Cubic CaPt2Cd from first principles

This crystal was derived from CaPd2Cd (Fm-3m) by replacing Pd by Pt.

PBEsol: plane-wave DFT (VASP), gave the structure
PET-OMat-S: machine-learned potential, relaxed for itself
r2SCAN: meta-GGA DFT (VASP), relaxed for itself

Computing times, on virtual CPUs of a shared Intel Xeon server
Method | k-points | One run
PBEsol (VASP) | 9×9×9 | 20 s on 1 CPU
r2SCAN (VASP) | 9×9×9 | 88 s on 1 CPU
PET-OMat-S | n/a | under 1 s on 1 CPU
One run is the wall time to compute the 4-atom cell from scratch, at fixed geometry with those k-points, plus any analysis of its bands, orbitals and charges, which differs between methods.

A machine-learned potential finds that this structure, once disturbed, distorts and gains at least 59 meV per atom. The Fermi velocity is from interpolated bands, which at times puts it 10 to 20% too low. The density of states is a broadened average over interpolated bands, and can be 20% or more from the value at the Fermi level itself.

data_CaPt2Cd
_symmetry_space_group_name_H-M 'Fm-3m'
_symmetry_Int_Tables_number 225
_cell_length_a 6.64
_cell_length_b 6.64
_cell_length_c 6.64
_cell_angle_alpha 90
_cell_angle_beta 90
_cell_angle_gamma 90
loop_
_atom_site_label
_atom_site_fract_x
_atom_site_fract_y
_atom_site_fract_z
Ca1 0 0 0.5
Pt1 0.25 0.25 0.25
Cd1 0 0 0

Property | Method and value
Formation energy (eV/atom) | PBEsol gives −0.487, PET-OMat-S gives −0.533, r2SCAN gives −0.586
Volume per atom (Å³) | PBEsol gives 18.30, PET-OMat-S gives 19.36, r2SCAN gives 18.86
Density of states at E_F (states/eV per atom) | PBEsol gives 0.43, r2SCAN gives 0.40
Highest phonon at Γ (cm⁻¹) | PBEsol gives 236, PET-OMat-S gives 222, r2SCAN gives 232
Mean Fermi velocity (10⁵ m/s) | PBEsol gives 6.6, r2SCAN gives 7.2

It has no band gap in PBEsol, and the states at the Fermi level are mainly Pt d. With 12×12×12 k-points in place of 9×9×9, PBEsol gives a density of states at E_F of 0.47 states/eV per atom.

At 0 K, PBEsol finds it unstable against strain.